Relaxed structures: GeSSe

A uniaxial stress strained GeSSe along [0001]. Positive strain is tensile. The atoms and the rest of the lattice relaxed, so that the only stress is the imposed one.

GeSSe (P3m1), relaxed in PBEsol+D3 (GPAW):
{"group": "P3m1", "cell": {"a": 3.474, "c": 5.768}, "sites": [["Ge", "1c", "2/3", "1/3", 0.0084], ["S", "1a", 0, 0, 0.2477], ["Se", "1b", "1/3", "2/3", 0.7439]]}

GeSSe (P3m1), relaxed in LDA (CP2K):
{"group": "P3m1", "cell": {"a": 3.468, "c": 5.777}, "sites": [["Ge", "1c", "2/3", "1/3", 0.0081], ["S", "1a", 0, 0, 0.2454], ["Se", "1b", "1/3", "2/3", 0.7465]]}

GeSSe (P3m1), -0.5% uniaxial strain along [0001], relaxed in r2SCAN+D3(BJ) (VASP):
{"group": "P3m1", "cell": {"a": 3.503, "c": 5.964}, "sites": [["Ge", "1c", "2/3", "1/3", 0.0075], ["S", "1a", 0, 0, 0.2364], ["Se", "1b", "1/3", "2/3", 0.7562]]}

GeSSe (P3m1), -0.5% uniaxial strain along [0001], relaxed in PBE+D3(BJ) (Quantum ESPRESSO):
{"group": "P3m1", "cell": {"a": 3.51, "c": 5.823}, "sites": [["Ge", "1c", "2/3", "1/3", 0.0081], ["S", "1a", 0, 0, 0.2455], ["Se", "1b", "1/3", "2/3", 0.7464]]}

GeSSe (P3m1), -0.5% uniaxial strain along [0001], relaxed in PBEsol+D3 (GPAW):
{"group": "P3m1", "cell": {"a": 3.475, "c": 5.739}, "sites": [["Ge", "1c", "2/3", "1/3", 0.0085], ["S", "1a", 0, 0, 0.2488], ["Se", "1b", "1/3", "2/3", 0.7427]]}

GeSSe (P3m1), -0.5% uniaxial strain along [0001], relaxed in LDA (CP2K):
{"group": "P3m1", "cell": {"a": 3.469, "c": 5.748}, "sites": [["Ge", "1c", "2/3", "1/3", 0.0082], ["S", "1a", 0, 0, 0.2465], ["Se", "1b", "1/3", "2/3", 0.7454]]}

GeSSe (P3m1), -1% uniaxial strain along [0001], relaxed in r2SCAN+D3(BJ) (VASP):
{"group": "P3m1", "cell": {"a": 3.504, "c": 5.934}, "sites": [["Ge", "1c", "2/3", "1/3", 0.0075], ["S", "1a", 0, 0, 0.2374], ["Se", "1b", "1/3", "2/3", 0.7551]]}

GeSSe (P3m1), -1% uniaxial strain along [0001], relaxed in PBE+D3(BJ) (Quantum ESPRESSO):
{"group": "P3m1", "cell": {"a": 3.513, "c": 5.794}, "sites": [["Ge", "1c", "2/3", "1/3", 0.008], ["S", "1a", 0, 0, 0.2464], ["Se", "1b", "1/3", "2/3", 0.7456]]}

GeSSe (P3m1), -1% uniaxial strain along [0001], relaxed in PBEsol+D3 (GPAW):
{"group": "P3m1", "cell": {"a": 3.478, "c": 5.71}, "sites": [["Ge", "1c", "2/3", "1/3", 0.0085], ["S", "1a", 0, 0, 0.2499], ["Se", "1b", "1/3", "2/3", 0.7417]]}

GeSSe (P3m1), -1% uniaxial strain along [0001], relaxed in LDA (CP2K):
{"group": "P3m1", "cell": {"a": 3.471, "c": 5.719}, "sites": [["Ge", "1c", "2/3", "1/3", 0.0081], ["S", "1a", 0, 0, 0.2475], ["Se", "1b", "1/3", "2/3", 0.7444]]}

GeSSe (P3m1), -1.5% uniaxial strain along [0001], relaxed in r2SCAN+D3(BJ) (VASP):
{"group": "P3m1", "cell": {"a": 3.506, "c": 5.904}, "sites": [["Ge", "1c", "2/3", "1/3", 0.0075], ["S", "1a", 0, 0, 0.2385], ["Se", "1b", "1/3", "2/3", 0.754]]}

GeSSe (P3m1), -1.5% uniaxial strain along [0001], relaxed in PBE+D3(BJ) (Quantum ESPRESSO):
{"group": "P3m1", "cell": {"a": 3.515, "c": 5.764}, "sites": [["Ge", "1c", "2/3", "1/3", 0.008], ["S", "1a", 0, 0, 0.2474], ["Se", "1b", "1/3", "2/3", 0.7446]]}

GeSSe (P3m1), -1.5% uniaxial strain along [0001], relaxed in PBEsol+D3 (GPAW):
{"group": "P3m1", "cell": {"a": 3.479, "c": 5.682}, "sites": [["Ge", "1c", "2/3", "1/3", 0.0085], ["S", "1a", 0, 0, 0.2509], ["Se", "1b", "1/3", "2/3", 0.7406]]}

GeSSe (P3m1), -1.5% uniaxial strain along [0001], relaxed in LDA (CP2K):
{"group": "P3m1", "cell": {"a": 3.474, "c": 5.69}, "sites": [["Ge", "1c", "2/3", "1/3", 0.008], ["S", "1a", 0, 0, 0.2484], ["Se", "1b", "1/3", "2/3", 0.7435]]}

GeSSe (P3m1), -1.5% uniaxial strain along [0001], other dimensions held, relaxed in r2SCAN+D3(BJ) (VASP):
{"group": "P3m1", "cell": {"a": 3.502, "c": 5.904}, "sites": [["Ge", "1c", "2/3", "1/3", 0.0075], ["S", "1a", 0, 0, 0.2386], ["Se", "1b", "1/3", "2/3", 0.7539]]}

GeSSe (P3m1), -1.5% uniaxial strain along [0001], other dimensions held, relaxed in PBE+D3(BJ) (Quantum ESPRESSO):
{"group": "P3m1", "cell": {"a": 3.506, "c": 5.764}, "sites": [["Ge", "1c", "2/3", "1/3", 0.0082], ["S", "1a", 0, 0, 0.248], ["Se", "1b", "1/3", "2/3", 0.7438]]}

GeSSe (P3m1), -1.5% uniaxial strain along [0001], other dimensions held, relaxed in PBEsol+D3 (GPAW):
{"group": "P3m1", "cell": {"a": 3.474, "c": 5.682}, "sites": [["Ge", "1c", "2/3", "1/3", 0.0085], ["S", "1a", 0, 0, 0.2511], ["Se", "1b", "1/3", "2/3", 0.7403]]}

GeSSe (P3m1), -1.5% uniaxial strain along [0001], other dimensions held, relaxed in LDA (CP2K):
{"group": "P3m1", "cell": {"a": 3.468, "c": 5.69}, "sites": [["Ge", "1c", "2/3", "1/3", 0.0082], ["S", "1a", 0, 0, 0.2488], ["Se", "1b", "1/3", "2/3", 0.7431]]}
